Relaxed structures: Al6PAs3Sb2

Hydrostatic pressure was applied to Al6PAs3Sb2. The atoms and the lattice relaxed at each pressure.

Al6PAs3Sb2 (Cm), at 2 GPa, relaxed in PBE (VASP):
{"group": "Cm", "cell": {"a": 17.798, "b": 4.102, "c": 8.224, "beta": 103.3}, "sites": [["Al", "2a", 0.0054, 0, 0.4816], ["Al", "2a", 0.1535, 0.5, 0.8318], ["Al", "2a", 0.1704, 0.5, 0.329], ["Al", "2a", 0.328, 0, 0.6513], ["Al", "2a", 0.3425, 0, 0.1816], ["Al", "2a", 0.499, 0.5, 0.0229], ["As", "2a", 0.079, 0.5, 0.0524], ["As", "2a", 0.0859, 0.5, 0.5306], ["As", "2a", 0.2506, 0, 0.365], ["P", "2a", 0.4176, 0.5, 0.2152], ["Sb", "2a", 0.2473, 0, 0.8813], ["Sb", "2a", 0.4211, 0.5, 0.7073]]}

Al6PAs3Sb2 (Cm), at 4 GPa, relaxed in PBE (VASP):
{"group": "Cm", "cell": {"a": 17.632, "b": 4.066, "c": 8.153, "beta": 103.31}, "sites": [["Al", "2a", 0.0057, 0, 0.4815], ["Al", "2a", 0.1531, 0.5, 0.8318], ["Al", "2a", 0.1707, 0.5, 0.3288], ["Al", "2a", 0.3279, 0, 0.6511], ["Al", "2a", 0.3427, 0, 0.1816], ["Al", "2a", 0.4989, 0.5, 0.0231], ["As", "2a", 0.0788, 0.5, 0.0528], ["As", "2a", 0.0863, 0.5, 0.5304], ["As", "2a", 0.2507, 0, 0.3645], ["P", "2a", 0.4174, 0.5, 0.2154], ["Sb", "2a", 0.2473, 0, 0.8816], ["Sb", "2a", 0.4214, 0.5, 0.7073]]}

Al6PAs3Sb2 (Cm), at 8 GPa, relaxed in PBE (VASP):
{"group": "Cm", "cell": {"a": 17.345, "b": 4.005, "c": 8.034, "beta": 103.35}, "sites": [["Al", "2a", 0.0063, 0, 0.4814], ["Al", "2a", 0.1522, 0.5, 0.8321], ["Al", "2a", 0.1711, 0.5, 0.3284], ["Al", "2a", 0.3276, 0, 0.6508], ["Al", "2a", 0.3431, 0, 0.1814], ["Al", "2a", 0.4985, 0.5, 0.0237], ["As", "2a", 0.0784, 0.5, 0.0534], ["As", "2a", 0.0869, 0.5, 0.5302], ["As", "2a", 0.2507, 0, 0.3633], ["P", "2a", 0.417, 0.5, 0.216], ["Sb", "2a", 0.2471, 0, 0.8819], ["Sb", "2a", 0.4219, 0.5, 0.7073]]}
